Relaxed structures: HfZrS2Te2

A uniaxial stress strained a sheet of HfZrS2Te2 in its plane, at right angles to a shortest lattice vector. Positive strain is tensile. The atoms and the rest of the lattice relaxed, so that the only stress is the imposed one.

A sheet of HfZrS2Te2, +0.5% uniaxial strain in its plane, at right angles to a shortest lattice vector, relaxed in r2SCAN (VASP):
6
Lattice="0 3.8077 0 -6.6319 0 0 0 0 16.8341" pbc="T T F"
Te -4.396 0 6.543
S -1.151 1.904 7.098
Zr 0 0 8.417
Hf -3.316 1.904 8.417
S -5.481 1.904 9.736
Te -2.236 0 10.291

A sheet of HfZrS2Te2, +0.5% uniaxial strain in its plane, at right angles to a shortest lattice vector, relaxed in PBEsol (GPAW):
6
Lattice="0 3.6759 0 -6.5054 0 0 0 0 16.8341" pbc="T T F"
Te -4.323 0 6.503
S -1.122 1.838 7.056
Zr 0 0 8.417
Hf -3.253 1.838 8.417
S -5.383 1.838 9.778
Te -2.183 0 10.332

A sheet of HfZrS2Te2, +1% uniaxial strain in its plane, at right angles to a shortest lattice vector, relaxed in r2SCAN (VASP):
6
Lattice="0 3.8042 0 -6.6649 0 0 0 0 16.8341" pbc="T T F"
Te -4.42 0 6.546
S -1.16 1.902 7.102
Zr 0 0 8.417
Hf -3.332 1.902 8.417
S -5.505 1.902 9.732
Te -2.245 0 10.288

A sheet of HfZrS2Te2, +1% uniaxial strain in its plane, at right angles to a shortest lattice vector, relaxed in PBEsol (GPAW):
6
Lattice="0 3.6724 0 -6.5377 0 0 0 0 16.8341" pbc="T T F"
Te -4.347 0 6.505
S -1.131 1.836 7.061
Zr 0 0 8.417
Hf -3.269 1.836 8.417
S -5.406 1.836 9.773
Te -2.191 0 10.329

A sheet of HfZrS2Te2, +1.5% uniaxial strain in its plane, at right angles to a shortest lattice vector, relaxed in r2SCAN (VASP):
6
Lattice="0 3.8008 0 -6.6979 0 0 0 0 16.8341" pbc="T T F"
Te -4.444 0 6.549
S -1.169 1.9 7.107
Zr 0 0 8.417
Hf -3.349 1.9 8.417
S -5.529 1.9 9.727
Te -2.254 0 10.286

A sheet of HfZrS2Te2, +1.5% uniaxial strain in its plane, at right angles to a shortest lattice vector, relaxed in PBEsol (GPAW):
6
Lattice="0 3.6686 0 -6.5701 0 0 0 0 16.8341" pbc="T T F"
Te -4.372 0 6.508
S -1.141 1.834 7.065
Zr 0 0 8.417
Hf -3.285 1.834 8.417
S -5.429 1.834 9.769
Te -2.199 0 10.326

A sheet of HfZrS2Te2, +1.5% uniaxial strain in its plane, at right angles to a shortest lattice vector, other dimensions held, relaxed in r2SCAN (VASP):
6
Lattice="0 3.8117 0 -6.6979 0 0 0 0 16.8341" pbc="T T F"
Te -4.442 0 6.551
S -1.167 1.906 7.109
Zr 0 0 8.417
Hf -3.349 1.906 8.417
S -5.531 1.906 9.725
Te -2.256 0 10.283

A sheet of HfZrS2Te2, +1.5% uniaxial strain in its plane, at right angles to a shortest lattice vector, other dimensions held, relaxed in PBEsol (GPAW):
6
Lattice="0 3.6797 0 -6.5701 0 0 0 0 16.8341" pbc="T T F"
Te -4.369 0 6.51
S -1.139 1.84 7.068
Zr 0 0 8.417
Hf -3.285 1.84 8.417
S -5.431 1.84 9.766
Te -2.201 0 10.324
